Relaxed structures: GaS

In GaS, one S atom in 16 was replaced by P or Se. All runs used one cell of 32 atoms, in which the atoms and the lattice relaxed.

GaS (P63/mmc), relaxed in rev-vdW-DF2 (VASP):
{"group": "P6_3/mmc", "cell": {"a": 3.602, "c": 15.591}, "sites": [["Ga", "4f", "1/3", "2/3", 0.1714], ["S", "4f", "1/3", "2/3", 0.6014]]}

GaS (P63/mmc), relaxed in PBEsol+D3 (GPAW):
{"group": "P6_3/mmc", "cell": {"a": 3.575, "c": 15.255}, "sites": [["Ga", "4f", "1/3", "2/3", 0.1704], ["S", "4f", "1/3", "2/3", 0.5985]]}

P substituting for S in GaS (P63/mmc), 1 in 16, spin-polarized, relaxed in r2SCAN+D3(BJ) (VASP):
{"group": "P3m1", "cell": {"a": 7.199, "c": 15.334}, "sites": [["Ga", "1a", 0, 0, 0.1696], ["Ga", "1a", 0, 0, 0.3282], ["Ga", "1c", "2/3", "1/3", 0.6722], ["Ga", "1c", "2/3", "1/3", 0.8308], ["Ga", "3d", 0.0003, 0.5002, 0.169], ["Ga", "3d", 0.0006, 0.5003, 0.328], ["Ga", "3d", 0.1651, 0.3302, 0.8325], ["Ga", "3d", 0.1677, 0.3354, 0.6727], ["P", "1a", 0, 0, 0.8973], ["S", "1a", 0, 0, 0.6049], ["S", "1c", "2/3", "1/3", 0.1007], ["S", "1c", "2/3", "1/3", 0.3965], ["S", "3d", 0.0008, 0.5004, 0.8976], ["S", "3d", 0.1663, 0.3325, 0.1003], ["S", "3d", 0.1667, 0.3334, 0.397], ["S", "3d", 0.5002, 0.0004, 0.6027]]}

P substituting for S in GaS (P63/mmc), 1 in 16, spin-polarized, relaxed in rev-vdW-DF2 (VASP):
{"group": "P3m1", "cell": {"a": 7.257, "c": 15.289}, "sites": [["Ga", "1a", 0, 0, 0.1688], ["Ga", "1a", 0, 0, 0.3291], ["Ga", "1c", "2/3", "1/3", 0.6706], ["Ga", "1c", "2/3", "1/3", 0.8309], ["Ga", "3d", 0.0003, 0.5001, 0.1683], ["Ga", "3d", 0.0003, 0.5002, 0.329], ["Ga", "3d", 0.1609, 0.3219, 0.8335], ["Ga", "3d", 0.1668, 0.3335, 0.6721], ["P", "1a", 0, 0, 0.9063], ["S", "1a", 0, 0, 0.601], ["S", "1c", "2/3", "1/3", 0.0985], ["S", "1c", "2/3", "1/3", 0.399], ["S", "3d", 0.0004, 0.5002, 0.6006], ["S", "3d", 0.0015, 0.5007, 0.8975], ["S", "3d", 0.1664, 0.3327, 0.0984], ["S", "3d", 0.1667, 0.3334, 0.3993]]}

P substituting for S in GaS (P63/mmc), 1 in 16, spin-polarized, relaxed in PBEsol+D3 (GPAW):
{"group": "P3m1", "cell": {"a": 7.201, "c": 14.959}, "sites": [["Ga", "1a", 0, 0, 0.1681], ["Ga", "1a", 0, 0, 0.3304], ["Ga", "1c", "2/3", "1/3", 0.6696], ["Ga", "1c", "2/3", "1/3", 0.832], ["Ga", "3d", 0.0005, 0.5003, 0.33], ["Ga", "3d", 0.0006, 0.5003, 0.1673], ["Ga", "3d", 0.1606, 0.3212, 0.8341], ["Ga", "3d", 0.1666, 0.3333, 0.6709], ["P", "1a", 0, 0, 0.9105], ["S", "1a", 0, 0, 0.5977], ["S", "1c", "2/3", "1/3", 0.0959], ["S", "1c", "2/3", "1/3", 0.4017], ["S", "3d", 0.0005, 0.5002, 0.5977], ["S", "3d", 0.0018, 0.5009, 0.9001], ["S", "3d", 0.1662, 0.3323, 0.0955], ["S", "3d", 0.1668, 0.3336, 0.4023]]}

Se substituting for S in GaS (P63/mmc), 1 in 16, relaxed in r2SCAN+D3(BJ) (VASP) (doubtful):
{"group": "P3m1", "cell": {"a": 7.175, "c": 15.599}, "sites": [["Ga", "1a", 0, 0, 0.1724], ["Ga", "1a", 0, 0, 0.3284], ["Ga", "1c", "2/3", "1/3", 0.6711], ["Ga", "1c", "2/3", "1/3", 0.8273], ["Ga", "3d", 0.1672, 0.3343, 0.671], ["Ga", "3d", 0.1688, 0.3376, 0.8268], ["Ga", "3d", 0.5001, 0.0003, 0.3284], ["Ga", "3d", 0.5002, 0.0005, 0.1723], ["S", "1a", 0, 0, 0.6034], ["S", "1c", "2/3", "1/3", 0.1036], ["S", "1c", "2/3", "1/3", 0.3968], ["S", "3d", 0.0003, 0.5001, 0.8955], ["S", "3d", 0.1667, 0.3334, 0.3966], ["S", "3d", 0.1668, 0.3337, 0.1042], ["S", "3d", 0.5002, 0.0003, 0.6025], ["Se", "1a", 0, 0, 0.9049]]}

Se substituting for S in GaS (P63/mmc), 1 in 16, relaxed in rev-vdW-DF2 (VASP):
{"group": "P3m1", "cell": {"a": 7.227, "c": 15.648}, "sites": [["Ga", "1a", 0, 0, 0.1727], ["Ga", "1a", 0, 0, 0.3294], ["Ga", "1c", "2/3", "1/3", 0.6702], ["Ga", "1c", "2/3", "1/3", 0.827], ["Ga", "3d", 0.167, 0.334, 0.67], ["Ga", "3d", 0.1685, 0.337, 0.8266], ["Ga", "3d", 0.5001, 0.0003, 0.3293], ["Ga", "3d", 0.5002, 0.0005, 0.1726], ["S", "1a", 0, 0, 0.6011], ["S", "1c", "2/3", "1/3", 0.1028], ["S", "1c", "2/3", "1/3", 0.3988], ["S", "3d", 0.0004, 0.5002, 0.8962], ["S", "3d", 0.1667, 0.3334, 0.3986], ["S", "3d", 0.1668, 0.3336, 0.1034], ["S", "3d", 0.5001, 0.0003, 0.6005], ["Se", "1a", 0, 0, 0.9064]]}

Se substituting for S in GaS (P63/mmc), 1 in 16, relaxed in PBEsol+D3 (GPAW):
{"group": "P3m1", "cell": {"a": 7.169, "c": 15.301}, "sites": [["Ga", "1a", 0, 0, 0.1715], ["Ga", "1a", 0, 0, 0.3303], ["Ga", "1c", "2/3", "1/3", 0.6695], ["Ga", "1c", "2/3", "1/3", 0.8284], ["Ga", "3d", 0.1671, 0.3343, 0.6691], ["Ga", "3d", 0.1686, 0.3371, 0.8277], ["Ga", "3d", 0.5002, 0.0003, 0.3302], ["Ga", "3d", 0.5003, 0.0006, 0.1714], ["S", "1a", 0, 0, 0.5985], ["S", "1c", "2/3", "1/3", 0.0995], ["S", "1c", "2/3", "1/3", 0.4017], ["S", "3d", 0.0003, 0.5001, 0.8996], ["S", "3d", 0.1667, 0.3334, 0.4015], ["S", "3d", 0.1669, 0.3337, 0.1002], ["S", "3d", 0.5002, 0.0005, 0.5976], ["Se", "1a", 0, 0, 0.9085]]}
